Ir2Mn4O9 (P-3c1)

The starting structure is that of Co4Ta2O9 (P-3c1), with Co replaced by Mn, and Ta replaced by Ir.

VASP relaxed the atoms and the lattice in PBE+U, with PBE PAW potentials (O, Mn_pv, Ir), a 520 eV cutoff, Gaussian smearing of 0.05 eV, U = 3.9 eV on Mn d and 5×5×2 k-points along the computed cell's own vectors. r2SCAN was run once at that geometry, with no U, from the same starting spins. The spins are collinear and spin–orbit coupling is left out, so no moment has an orbital part. An atom's moment is the part within a sphere round it, so the atoms' moments needn't add up to the cell's. In a test, such moments on V to Ni lay typically 0.2 to 0.4 μB from measured ordered moments. In a test, a search of spin orders like the one below ended with antiparallel spins for three in four known antiferromagnets, and with parallel ones for seven in eight ferromagnets.

Computing times, on virtual CPUs of a shared Intel Xeon server
Method | k-points | Work | Runs | Total CPU time
PBE+U (VASP) | 5×5×2 | 1 cell of 30 atoms, relaxed | 6 | 4.2 h
r2SCAN (VASP) | 5×5×2 | 1 cell of 30 atoms, fixed geometry | 1 | 87 min
A total includes any relaxation, mostly from another method's geometry, and further runs for band edges, spin states, other properties or references, whose cells and meshes can differ.

In a metal, r2SCAN tends to overstate moments. The PBE+U formation energy is against the pure elements, each relaxed by the same method but with no U on Mn. It includes the fitted corrections of Wang et al. (2021) that the Materials Project uses: −0.687 eV for each O and −1.668 eV for each Mn. In a test on known compounds, such values lay typically 0.05 eV per atom from measured enthalpies, and over 0.18 in one case of ten. It doesn't show whether the crystal is stable against other compounds.

The crystal is trigonal, P-3c1 (No. 165), with a = 5.264 Å, c = 14.263 Å. These and the sites are of the conventional cell, and the computed one has 30 atoms.

Element | Site | Position | Spin moment in PBE+U (μB) | Spin moment in r2SCAN (μB)
O | 6f | 0, 0.7097, 1/4 | −0.03 | 0.00
O | 12g | 0.3465, 0.0290, 0.0843 | −0.12 | −0.06
Mn | 4d | 1/3, 2/3, 0.0221 | 4.38 | 4.15
Mn | 4d | 2/3, 1/3, 0.1832 | 4.43 | 4.22
Ir | 4c | 0, 0, 0.1518 | −0.67 | −0.48

Property | Method and value
Net spin moment of the 30-atom cell | PBE+U gives 32.00 μB, r2SCAN gives 32.00 μB
Formation energy | PBE+U gives −1.632 eV/atom
Volume | PBE+U gives 11.41 Å³ per atom

In PBE+U the state given has antiparallel spins that don't cancel, and no gap or one of under 0.1 eV. Its spins started with sizes of 5 μB on Mn and 1 μB on Ir. The crystal was first relaxed from a start with parallel spins, and two other patterns of signs were then tried at that geometry. The first state is the one given. The nearest other had antiparallel spins that cancel, and lay 50 meV per atom of Ir or Mn above it. An order that wasn't tried may lie lower. The relaxation kept the symmetry of the atoms and their starting spins. Any distortions of under 0.02 Å were then averaged out.